Relaxed structures: SnGe3Si6

One point defect at a time was put into SnGe3Si6: Si vacancy (site 6 of 6); Ge vacancy (site 3 of 3); O interstitial. The perfect cell has 30 atoms. Its lattice was held, and the atoms relaxed.

A neutral O interstitial in SnGe3Si6 (Imm2), 30-atom cell, relaxed in r2SCAN:
31
Lattice="3.9667 -3.9666 0 3.9667 7.9333 0 -1.9834 1.9833 14.0691" pbc="T T T"
Si 5.929 2.037 0.149
Si 5.972 5.843 0.199
O 1.981 0.936 0.677
Si 5.973 3.917 1.516
Si 1.962 4.07 1.48
Si 1.986 -0.312 1.699
Ge 4.002 -0.073 2.939
Ge 3.958 3.956 2.853
Ge 3.944 7.847 2.965
Si 3.956 1.965 4.24
Si 3.998 -2.039 4.3
Si 3.947 5.884 4.312
Si 1.992 -1.989 5.592
Si 2.002 1.984 5.594
Si 1.957 5.941 5.59
Si 1.995 0.017 6.895
Si 1.968 3.976 6.917
Si 5.955 3.965 6.911
Si 0.019 0.031 8.209
Si 3.951 0.037 8.224
Si 3.964 3.998 8.222
Ge -0.044 2.03 9.545
Ge 3.952 2.026 9.581
Ge 4.028 5.998 9.56
Sn 2.028 6.153 11.14
Sn 1.92 2.172 11.163
Sn 2.005 -1.865 11.27
Ge 1.907 0.215 12.796
Ge 2.034 4.192 12.761
Ge 2.001 8.033 12.917
Si -0.006 4.338 13.977

A neutral O interstitial in SnGe3Si6 (Imm2), 30-atom cell, relaxed in PBEsol:
31
Lattice="3.9629 -3.962 0 3.9629 7.9241 0 -1.9815 1.981 14.0215" pbc="T T T"
Si 5.921 2 0.154
Si 5.965 5.803 0.21
O 1.99 0.852 0.561
Si 5.969 3.88 1.518
Si 1.959 4.034 1.495
Si 1.982 -0.325 1.685
Ge 3.989 -0.057 2.937
Ge 3.959 3.957 2.851
Ge 3.943 7.853 2.956
Si 3.952 1.975 4.236
Si 3.986 -2.025 4.293
Si 3.951 5.885 4.302
Si 1.99 -1.982 5.582
Si 1.998 1.993 5.577
Si 1.958 5.94 5.573
Si 1.992 0.027 6.869
Si 1.966 3.978 6.897
Si 5.95 3.962 6.891
Si 0.022 0.03 8.18
Si 3.943 0.039 8.195
Si 3.961 3.988 8.193
Ge -0.056 2.025 9.511
Ge 4.042 5.987 9.525
Ge 3.942 2.02 9.556
Sn 1.908 2.199 11.124
Sn 2.035 6.176 11.089
Sn 2.004 -1.845 11.252
Ge 2.042 4.22 12.717
Ge 1.89 0.245 12.76
Ge 2.001 8.03 12.887
Si -0.006 4.322 13.923

A neutral O interstitial in SnGe3Si6 (Imm2), 30-atom cell, relaxed in r2SCAN+rVV10:
31
Lattice="3.9586 -3.9561 0 3.9586 7.9122 0 -1.9793 1.978 14.0302" pbc="T T T"
Si 5.916 2.015 0.149
Si 5.96 5.812 0.202
O 1.977 0.892 0.617
Si 5.962 3.891 1.514
Si 1.958 4.042 1.483
Si 1.981 -0.316 1.687
Ge 3.952 3.947 2.847
Ge 3.989 -0.065 2.929
Ge 3.938 7.833 2.954
Si 3.948 1.965 4.231
Si 3.987 -2.027 4.288
Si 3.942 5.873 4.3
Si 1.988 -1.981 5.579
Si 1.997 1.984 5.578
Si 1.954 5.928 5.575
Si 1.99 0.022 6.877
Si 1.965 3.969 6.902
Si 5.943 3.956 6.896
Si 0.021 0.032 8.19
Si 3.941 0.04 8.205
Si 3.956 3.987 8.204
Ge -0.049 2.025 9.521
Ge 4.025 5.982 9.538
Ge 3.942 2.02 9.562
Sn 1.912 2.178 11.132
Sn 2.027 6.149 11.108
Sn 2.002 -1.851 11.248
Ge 2.034 4.192 12.725
Ge 1.897 0.227 12.764
Ge 1.999 8.016 12.888
Si -0.006 4.318 13.932
